Relaxed structures: RuCo2Al3

One point defect at a time was put into RuCo2Al3: Al vacancy (8-fold site); Co vacancy; Ru vacancy. The perfect cell has 24 atoms. Its lattice was held, and the atoms relaxed.

RuCo2Al3 (P4/mmm), relaxed in r2SCAN:
{"group": "P4/mmm", "cell": {"a": 2.887, "c": 8.638}, "sites": [["Al", "1d", 0.5, 0.5, 0.5], ["Al", "2h", 0.5, 0.5, 0.1739], ["Co", "2g", 0, 0, 0.3398], ["Ru", "1a", 0, 0, 0]]}

A neutral Al vacancy (8-fold site) in RuCo2Al3 (P4/mmm), 24-atom cell, relaxed in r2SCAN:
{"group": "I4/mmm", "cell": {"a": 5.774, "c": 17.276}, "sites": [["Al", "2a", 0, 0, 0], ["Al", "4c", 0, 0.5, 0], ["Al", "4e", 0, 0, 0.1594], ["Al", "4e", 0, 0, 0.3406], ["Al", "8g", 0, 0.5, 0.1606], ["Co", "16m", 0.2475, 0.2475, 0.4214], ["Ru", "8f", 0.25, 0.25, 0.25]]}

A neutral Al vacancy (8-fold site) in RuCo2Al3 (P4/mmm), 24-atom cell, relaxed in PBEsol:
{"group": "I4/mmm", "cell": {"a": 5.765, "c": 17.266}, "sites": [["Al", "2a", 0, 0, 0], ["Al", "4c", 0, 0.5, 0], ["Al", "4e", 0, 0, 0.1589], ["Al", "4e", 0, 0, 0.3407], ["Al", "8g", 0, 0.5, 0.1604], ["Co", "16m", 0.2465, 0.2465, 0.4217], ["Ru", "8f", 0.25, 0.25, 0.25]]}

A neutral Co vacancy in RuCo2Al3 (P4/mmm), 24-atom cell, relaxed in r2SCAN:
{"group": "I4mm", "cell": {"a": 5.774, "c": 17.276}, "sites": [["Al", "8c", 0.2467, 0.2467, 0.2494], ["Al", "8c", 0.2483, 0.2483, 0.0874], ["Al", "8c", 0.2493, 0.2493, 0.4131], ["Co", "2a", 0, 0, 0.3318], ["Co", "2a", 0, 0, 0.6702], ["Co", "2a", 0, 0, 0.8292], ["Co", "4b", 0, 0.5, 0.1698], ["Co", "4b", 0, 0.5, 0.3287], ["Ru", "2a", 0, 0, 0.5011], ["Ru", "2a", 0, 0, 0.9985], ["Ru", "4b", 0, 0.5, 0.0012]]}

A neutral Co vacancy in RuCo2Al3 (P4/mmm), 24-atom cell, relaxed in PBEsol:
{"group": "I4mm", "cell": {"a": 5.765, "c": 17.266}, "sites": [["Al", "8c", 0.2467, 0.2467, 0.2493], ["Al", "8c", 0.2478, 0.2478, 0.088], ["Al", "8c", 0.2493, 0.2493, 0.4127], ["Co", "2a", 0, 0, 0.3318], ["Co", "2a", 0, 0, 0.6702], ["Co", "2a", 0, 0, 0.8292], ["Co", "4b", 0, 0.5, 0.1699], ["Co", "4b", 0, 0.5, 0.3286], ["Ru", "2a", 0, 0, 0.5012], ["Ru", "2a", 0, 0, 0.9984], ["Ru", "4b", 0, 0.5, 0.0013]]}

A neutral Ru vacancy in RuCo2Al3 (P4/mmm), 24-atom cell, relaxed in r2SCAN:
{"group": "I4/mmm", "cell": {"a": 5.774, "c": 17.276}, "sites": [["Al", "8f", 0.25, 0.25, 0.25], ["Al", "16m", 0.2483, 0.2483, 0.0855], ["Co", "4e", 0, 0, 0.1698], ["Co", "4e", 0, 0, 0.3306], ["Co", "8g", 0, 0.5, 0.1686], ["Ru", "2b", 0, 0, 0.5], ["Ru", "4c", 0, 0.5, 0]]}

A neutral Ru vacancy in RuCo2Al3 (P4/mmm), 24-atom cell, relaxed in PBEsol:
{"group": "I4/mmm", "cell": {"a": 5.765, "c": 17.266}, "sites": [["Al", "8f", 0.25, 0.25, 0.25], ["Al", "16m", 0.2477, 0.2477, 0.0857], ["Co", "4e", 0, 0, 0.17], ["Co", "4e", 0, 0, 0.3307], ["Co", "8g", 0, 0.5, 0.1685], ["Ru", "2b", 0, 0, 0.5], ["Ru", "4c", 0, 0.5, 0]]}
